Relaxed structures: CaPdGa2Ge

In CaPdGa2Ge, every Ge atom was replaced by Si, Sn or Pb. Each began in the structure of CaPdGa2Ge, and the atoms and the lattice relaxed within its symmetry.

CaPdGa2Ge (I4mm), relaxed in PBEsol (our DFT code):
{"group": "I4mm", "cell": {"a": 4.108, "c": 11.164}, "sites": [["Ca", "2a", 0, 0, 0.9966], ["Ga", "4b", 0, 0.5, 0.2472], ["Ge", "2a", 0, 0, 0.3985], ["Pd", "2a", 0, 0, 0.6188]]}

CaPdGa2Ge (I4mm), relaxed in LDA (GPAW):
{"group": "I4mm", "cell": {"a": 4.074, "c": 11.037}, "sites": [["Ca", "2a", 0, 0, 0.9954], ["Ga", "4b", 0, 0.5, 0.2468], ["Ge", "2a", 0, 0, 0.3995], ["Pd", "2a", 0, 0, 0.6198]]}

CaPdGa2Ge (I4mm), relaxed in SOGGA11 (VASP):
{"group": "I4mm", "cell": {"a": 4.278, "c": 11.18}, "sites": [["Ca", "2a", 0, 0, 0.9964], ["Ga", "4b", 0, 0.5, 0.2451], ["Ge", "2a", 0, 0, 0.398], ["Pd", "2a", 0, 0, 0.6238]]}

CaPdGa2Ge (I4mm), relaxed in r2SCAN (VASP):
{"group": "I4mm", "cell": {"a": 4.118, "c": 11.295}, "sites": [["Ca", "2a", 0, 0, 0.9978], ["Ga", "4b", 0, 0.5, 0.247], ["Ge", "2a", 0, 0, 0.3976], ["Pd", "2a", 0, 0, 0.6187]]}

CaPdGa2Ge (I4mm), relaxed in HSE03 (our DFT code):
{"group": "I4mm", "cell": {"a": 4.083, "c": 11.544}, "sites": [["Ca", "2a", 0, 0, 0.0002], ["Ga", "4b", 0, 0.5, 0.2479], ["Ge", "2a", 0, 0, 0.3966], ["Pd", "2a", 0, 0, 0.6158]]}

CaPdGa2Ge (I4mm), relaxed in HSE06 (our DFT code):
{"group": "I4mm", "cell": {"a": 4.078, "c": 11.538}, "sites": [["Ca", "2a", 0, 0, 0.0002], ["Ga", "4b", 0, 0.5, 0.248], ["Ge", "2a", 0, 0, 0.3964], ["Pd", "2a", 0, 0, 0.6158]]}

CaPdGa2Ge (I4mm), relaxed in optB88-vdW (CP2K):
{"group": "I4mm", "cell": {"a": 4.222, "c": 11.341}, "sites": [["Ca", "2a", 0, 0, 0.9997], ["Ga", "4b", 0, 0.5, 0.2456], ["Ge", "2a", 0, 0, 0.3981], ["Pd", "2a", 0, 0, 0.6192]]}

CaPdGa2Si (I4mm), relaxed in LDA (GPAW):
{"group": "I4mm", "cell": {"a": 4.055, "c": 10.833}, "sites": [["Ca", "2a", 0, 0, 0.9949], ["Ga", "4b", 0, 0.5, 0.2492], ["Pd", "2a", 0, 0, 0.6157], ["Si", "2a", 0, 0, 0.3993]]}

CaPdGa2Si (I4mm), relaxed in r2SCAN (VASP):
{"group": "I4mm", "cell": {"a": 4.103, "c": 11.03}, "sites": [["Ca", "2a", 0, 0, 0.9977], ["Ga", "4b", 0, 0.5, 0.25], ["Pd", "2a", 0, 0, 0.6139], ["Si", "2a", 0, 0, 0.3968]]}

CaPdGa2Si (I4mm), relaxed in HSE06 (our DFT code):
{"group": "I4mm", "cell": {"a": 4.04, "c": 11.367}, "sites": [["Ca", "2a", 0, 0, 0.9998], ["Ga", "4b", 0, 0.5, 0.2504], ["Pd", "2a", 0, 0, 0.611], ["Si", "2a", 0, 0, 0.3966]]}

CaPdGa2Sn (I4mm), relaxed in LDA (GPAW):
{"group": "I4mm", "cell": {"a": 4.14, "c": 11.733}, "sites": [["Ca", "2a", 0, 0, 0.0161], ["Ga", "4b", 0, 0.5, 0.2379], ["Pd", "2a", 0, 0, 0.6196], ["Sn", "2a", 0, 0, 0.3968]]}

CaPdGa2Sn (I4mm), relaxed in r2SCAN (VASP):
{"group": "I4mm", "cell": {"a": 4.24, "c": 11.819}, "sites": [["Ca", "2a", 0, 0, 0.0147], ["Ga", "4b", 0, 0.5, 0.238], ["Pd", "2a", 0, 0, 0.6216], ["Sn", "2a", 0, 0, 0.396]]}

CaPdGa2Sn (I4mm), relaxed in HSE06 (our DFT code):
{"group": "I4mm", "cell": {"a": 4.174, "c": 12.172}, "sites": [["Ca", "2a", 0, 0, 0.0181], ["Ga", "4b", 0, 0.5, 0.2392], ["Pd", "2a", 0, 0, 0.6168], ["Sn", "2a", 0, 0, 0.3949]]}

CaPdGa2Pb (I4mm), relaxed in LDA (GPAW):
{"group": "I4mm", "cell": {"a": 4.151, "c": 12.097}, "sites": [["Ca", "2a", 0, 0, 0.0226], ["Ga", "4b", 0, 0.5, 0.2341], ["Pb", "2a", 0, 0, 0.3965], ["Pd", "2a", 0, 0, 0.621]]}

CaPdGa2Pb (I4mm), relaxed in SOGGA11 (VASP) (doubtful: it relaxed to a cell whose proportions differ from the given one's by over 8%):
{"group": "I4mm", "cell": {"a": 4.469, "c": 11.704}, "sites": [["Ca", "2a", 0, 0, 0.0062], ["Ga", "4b", 0, 0.5, 0.2351], ["Pb", "2a", 0, 0, 0.3985], ["Pd", "2a", 0, 0, 0.6334]]}

CaPdGa2Pb (I4mm), relaxed in r2SCAN (VASP):
{"group": "I4mm", "cell": {"a": 4.25, "c": 12.226}, "sites": [["Ca", "2a", 0, 0, 0.0217], ["Ga", "4b", 0, 0.5, 0.2338], ["Pb", "2a", 0, 0, 0.3959], ["Pd", "2a", 0, 0, 0.6231]]}

CaPdGa2Pb (I4mm), relaxed in HSE03 (our DFT code):
{"group": "I4mm", "cell": {"a": 4.206, "c": 12.547}, "sites": [["Ca", "2a", 0, 0, 0.0241], ["Ga", "4b", 0, 0.5, 0.2345], ["Pb", "2a", 0, 0, 0.3952], ["Pd", "2a", 0, 0, 0.6201]]}

CaPdGa2Pb (I4mm), relaxed in HSE06 (our DFT code):
{"group": "I4mm", "cell": {"a": 4.198, "c": 12.533}, "sites": [["Ca", "2a", 0, 0, 0.0238], ["Ga", "4b", 0, 0.5, 0.2347], ["Pb", "2a", 0, 0, 0.3951], ["Pd", "2a", 0, 0, 0.62]]}

CaPdGa2Pb (I4mm), relaxed in optB88-vdW (CP2K):
{"group": "I4mm", "cell": {"a": 4.29, "c": 12.594}, "sites": [["Ca", "2a", 0, 0, 0.0278], ["Ga", "4b", 0, 0.5, 0.2326], ["Pb", "2a", 0, 0, 0.3956], ["Pd", "2a", 0, 0, 0.6198]]}

CaPdGa2Sn (I4mm), held on the lattice of CaPdGa2Ge, relaxed in PBEsol (our DFT code):
{"group": "I4mm", "cell": {"a": 4.108, "c": 11.163}, "sites": [["Ca", "2a", 0, 0, 0.009], ["Ga", "4b", 0, 0.5, 0.24], ["Pd", "2a", 0, 0, 0.6224], ["Sn", "2a", 0, 0, 0.3969]]}

CaPdGa2Sn (I4mm), held on the lattice of CaPdGa2Ge, relaxed in LDA (GPAW):
{"group": "I4mm", "cell": {"a": 4.074, "c": 11.037}, "sites": [["Ca", "2a", 0, 0, 0.0077], ["Ga", "4b", 0, 0.5, 0.2401], ["Pd", "2a", 0, 0, 0.623], ["Sn", "2a", 0, 0, 0.3974]]}

CaPdGa2Sn (I4mm), held on the lattice of CaPdGa2Ge, relaxed in r2SCAN (VASP):
{"group": "I4mm", "cell": {"a": 4.118, "c": 11.295}, "sites": [["Ca", "2a", 0, 0, 0.0104], ["Ga", "4b", 0, 0.5, 0.24], ["Pd", "2a", 0, 0, 0.6216], ["Sn", "2a", 0, 0, 0.3962]]}

CaPdGa2Sn (I4mm), held on the lattice of CaPdGa2Ge, relaxed in HSE06 (our DFT code):
{"group": "I4mm", "cell": {"a": 4.076, "c": 11.542}, "sites": [["Ca", "2a", 0, 0, 0.0129], ["Ga", "4b", 0, 0.5, 0.2409], ["Pd", "2a", 0, 0, 0.6177], ["Sn", "2a", 0, 0, 0.3959]]}
